Sc2Ni21B6 (Fm-3m)

The starting structure is Materials Project mp-647205.

VASP relaxed the atoms and the lattice in PBE, with PBE PAW potentials (B, Sc_sv, Ni_pv), a 520 eV cutoff, Gaussian smearing of 0.1 eV and 5×5×5 k-points along the computed cell's own vectors. The spins are collinear and spin–orbit coupling is left out, so no moment has an orbital part. An atom's moment is the part within a sphere round it, so the atoms' moments needn't add up to the cell's.

Computing times, on virtual CPUs of a shared server
Method | k-points | Work | Runs | Total CPU time
PBE (VASP) | 5×5×5 | 1 cell of 29 atoms, relaxed | 2 | 97 min
A total includes any relaxation, mostly from another method's geometry, and further runs for band edges, spin states, other properties or references, whose cells and meshes can differ.

The PBE formation energy is against the pure elements, each relaxed by the same method, and has no fitted corrections. In a test on known compounds, such values lay typically 0.05 eV per atom from measured enthalpies, and over 0.18 in one case of ten. It doesn't show whether the crystal is stable against other compounds.

The crystal is cubic, Fm-3m (No. 225), with a = 10.545 Å. These and the sites are of the conventional cell, and the computed one has 29 atoms.

Element | Site | Position | Spin moment in PBE (μB)
B | 24e | 0, 0, 0.2295 | 0.00
Sc | 8c | 1/4, 1/4, 1/4 | 0.00
Ni | 4b | 0, 0, 1/2 | 0.00
Ni | 32f | 0.1145, 0.1145, 0.1145 | 0.00
Ni | 48i | 0, 0.1691, 0.3309 | 0.00

Net spin moment of the 29-atom cell: PBE gives 0.00 μB
Formation energy: PBE gives −0.378 eV/atom
Volume: PBE gives 10.11 Å³ per atom

In PBE the state given has no atom with a moment of 0.1 μB or more, and no gap or one of under 0.1 eV. Its spins started with sizes of 1.5 μB on Ni. The crystal was relaxed from a start with parallel spins. No antiparallel start was tried, and one might keep its moments. The relaxation kept the symmetry of the atoms and their starting spins. Any distortions of under 0.02 Å were then averaged out.

The measured lattice constant a is 10.594 Å at 293 K (Gumeniuk et al., 2008), while PBE gives 10.545 Å.